Orthorhombic La3GeS2 from first principles

The starting structure is a calculated one from the Alexandria database (agm005641260).

Structure relaxed by r2SCAN in our DFT code. Relaxed separately: PBEsol (our DFT code) and the machine-learned potential MACE-MPA-0.

Computing times, on virtual CPUs of a shared AMD EPYC server
Method | k-points | One run
r2SCAN (our DFT code) | 10×10×10 | 1.8 min on 1 CPU
PBEsol (our DFT code) | 10×10×10 | 65 s on 1 CPU
MS0 (VASP) | 10×10×10 | not given
r2SCAN+rVV10 (our DFT code) | 10×10×10 | 78 s on 1 CPU
HSE06 (our DFT code) | 10×10×10 | 57 s on 16 CPUs
MACE-MPA-0 | n/a | under 1 s on 1 CPU
One run is the wall time to compute the 6-atom cell from scratch, at fixed geometry with those k-points, plus any analysis of its bands, orbitals and charges, which differs between methods.

The formation energy's elemental references include the S8 molecule. The density of states is a broadened average over interpolated bands, and can be 20% or more from the value at the Fermi level itself.

The crystal is orthorhombic (Immm). Its primitive cell in extended XYZ format, in Å:
6
Lattice="-4.2929 0 0 0 6.0203 0 2.1465 -3.0101 -6.3841" pbc="T T T"
S 0 3.01 -4.269
S -2.146 0 -2.115
Ge 0 3.01 0
La 0 0 0
La -2.146 3.01 -2.136
La 0 0 -4.248

At 0 K, PBEsol finds no imaginary vibration at the zone centre.

Property | r2SCAN | PBEsol | MACE-MPA-0
Formation energy (eV/atom) | −2.020 | −1.797 | −1.774
Volume per atom (Å³) | 27.50 | 26.23 | 27.31
Bulk modulus (GPa) | n/a | 75 | 67
Density of states at E_F (states/eV per atom) | 0.33 | 0.36 | n/a
Shear modulus (GPa) | n/a | 42 | 36
Debye temperature from elasticity (K) | n/a | 299 | 279
Highest phonon at Γ (cm⁻¹) | n/a | 234 | 214

It has no band gap in r2SCAN, and the states at the Fermi level are mainly La d. It has none in HSE06 either. r2SCAN in the program GPAW has no result, as it didn't converge within the allowed steps.